Relaxed structures: Mn4C

One point defect at a time was put into Mn4C: Mn vacancy (12-fold site); Mn vacancy (14-fold site). The perfect cell has 40 atoms. Its lattice was held, and the atoms relaxed.

A neutral Mn vacancy (12-fold site) in Mn4C (Pm-3m), 40-atom cell, spin-polarized, relaxed in r2SCAN:
{"group": "Pm-3m", "cell": {"a": 7.874}, "sites": [["C", "8g", 0.2494, 0.2494, 0.2494], ["Mn", "1b", 0.5, 0.5, 0.5], ["Mn", "3c", 0, 0.5, 0.5], ["Mn", "3d", 0, 0, 0.5], ["Mn", "12i", 0, 0.2517, 0.2517], ["Mn", "12j", 0.2514, 0.2514, 0.5]]}

A neutral Mn vacancy (12-fold site) in Mn4C (Pm-3m), 40-atom cell, spin-polarized, relaxed in PBEsol (doubtful):
{"group": "Pm-3m", "cell": {"a": 7.435}, "sites": [["C", "8g", 0.2481, 0.2481, 0.2481], ["Mn", "1b", 0.5, 0.5, 0.5], ["Mn", "3c", 0, 0.5, 0.5], ["Mn", "3d", 0, 0, 0.5], ["Mn", "12i", 0, 0.26, 0.26], ["Mn", "12j", 0.254, 0.254, 0.5]]}

A neutral Mn vacancy (12-fold site) in Mn4C (Pm-3m), 40-atom cell, spin-polarized, relaxed in r2SCAN+rVV10:
{"group": "Pm-3m", "cell": {"a": 7.849}, "sites": [["C", "8g", 0.2495, 0.2495, 0.2495], ["Mn", "1b", 0.5, 0.5, 0.5], ["Mn", "3c", 0, 0.5, 0.5], ["Mn", "3d", 0, 0, 0.5], ["Mn", "12i", 0, 0.2512, 0.2512], ["Mn", "12j", 0.2515, 0.2515, 0.5]]}

A neutral Mn vacancy (14-fold site) in Mn4C (Pm-3m), 40-atom cell, spin-polarized, relaxed in r2SCAN:
{"group": "P4/mmm", "cell": {"a": 7.874, "c": 7.874}, "sites": [["C", "2g", 0, 0, 0.233], ["C", "2h", 0.5, 0.5, 0.2503], ["C", "4i", 0, 0.5, 0.2499], ["Mn", "1b", 0, 0, 0.5], ["Mn", "1c", 0.5, 0.5, 0], ["Mn", "1d", 0.5, 0.5, 0.5], ["Mn", "2e", 0, 0.5, 0.5], ["Mn", "2f", 0, 0.5, 0], ["Mn", "4j", 0.2364, 0.2364, 0], ["Mn", "4k", 0.253, 0.253, 0.5], ["Mn", "8s", 0, 0.2487, 0.2562], ["Mn", "8t", 0.2494, 0.5, 0.248]]}

A neutral Mn vacancy (14-fold site) in Mn4C (Pm-3m), 40-atom cell, spin-polarized, relaxed in PBEsol (doubtful):
{"group": "P4/mmm", "cell": {"a": 7.435, "c": 7.435}, "sites": [["C", "2g", 0, 0, 0.2146], ["C", "2h", 0.5, 0.5, 0.2504], ["C", "4i", 0, 0.5, 0.2497], ["Mn", "1b", 0, 0, 0.5], ["Mn", "1c", 0.5, 0.5, 0], ["Mn", "1d", 0.5, 0.5, 0.5], ["Mn", "2e", 0, 0.5, 0.5], ["Mn", "2f", 0, 0.5, 0], ["Mn", "4j", 0.2449, 0.2449, 0], ["Mn", "4k", 0.2482, 0.2482, 0.5], ["Mn", "8s", 0, 0.2466, 0.262], ["Mn", "8t", 0.2496, 0.5, 0.2507]]}

A neutral Mn vacancy (14-fold site) in Mn4C (Pm-3m), 40-atom cell, spin-polarized, relaxed in r2SCAN+rVV10:
{"group": "P4/mmm", "cell": {"a": 7.849, "c": 7.849}, "sites": [["C", "2g", 0, 0, 0.2308], ["C", "2h", 0.5, 0.5, 0.2504], ["C", "4i", 0, 0.5, 0.25], ["Mn", "1b", 0, 0, 0.5], ["Mn", "1c", 0.5, 0.5, 0], ["Mn", "1d", 0.5, 0.5, 0.5], ["Mn", "2e", 0, 0.5, 0.5], ["Mn", "2f", 0, 0.5, 0], ["Mn", "4j", 0.2361, 0.2361, 0], ["Mn", "4k", 0.2528, 0.2528, 0.5], ["Mn", "8s", 0, 0.2484, 0.2564], ["Mn", "8t", 0.2494, 0.5, 0.2481]]}
